Computed properties of Ga3V2As3 (R32)

This crystal was derived from In3V2As3 (R32; itself made from VGe3 by substitution) by replacing In by Ga.

VASP relaxed the cell in PBEsol, with PBE PAW potentials (V_sv, Ga_d, As), a 500 eV cutoff, Gaussian smearing of 0.1 eV. That geometry also served for r2SCAN (VASP). A copy was also relaxed with the machine-learned potential PET-OMat-S.

Computing times, on virtual CPUs of a shared server
Method | k-points | One run
PBEsol (VASP) | 7×7×7 | 3.6 min on 1 CPU
r2SCAN (VASP) | 7×7×7 | 5.7 min on 2 CPUs
PET-OMat-S | n/a | under 1 s on 1 CPU
One run is the wall time to compute the 8-atom cell from scratch, at fixed geometry with those k-points, plus any analysis of its bands, orbitals and charges, which differs between methods.

The cell's proportions changed by 47% as it relaxed. The density of states is a broadened average over interpolated bands, and can be 20% or more from the value at the Fermi level itself. Bulk Ga3V2As3 was computed with parallel spins. At its relaxed geometry under PBEsol, one antiparallel start ends within 15 meV per magnetic atom, so the true order is left open.

The crystal is trigonal, R32 (No. 155, hexagonal axes), with a = 6.511 Å, c = 10.482 Å. Its sites are V 6c (0, 0, 0.3294); As 9e (0, 0.6909, 1/2); Ga 9d (0, 0.2342, 0).

At 0 K, PET-OMat-S finds almost no stiffness against one strain.

Method | Formation energy (eV/atom) | Spin moment per atom (μB) | Volume per atom (Å³) | Density of states at E_F (states/eV per atom)
PBEsol | −0.037 | 0.17 | 16.04 | 0.62
PET-OMat-S | −0.005 | n/a | 16.93 | n/a
r2SCAN | n/a | 0.40 | n/a | 0.40

It has no band gap in PBEsol, and the states at the Fermi level are mainly V d.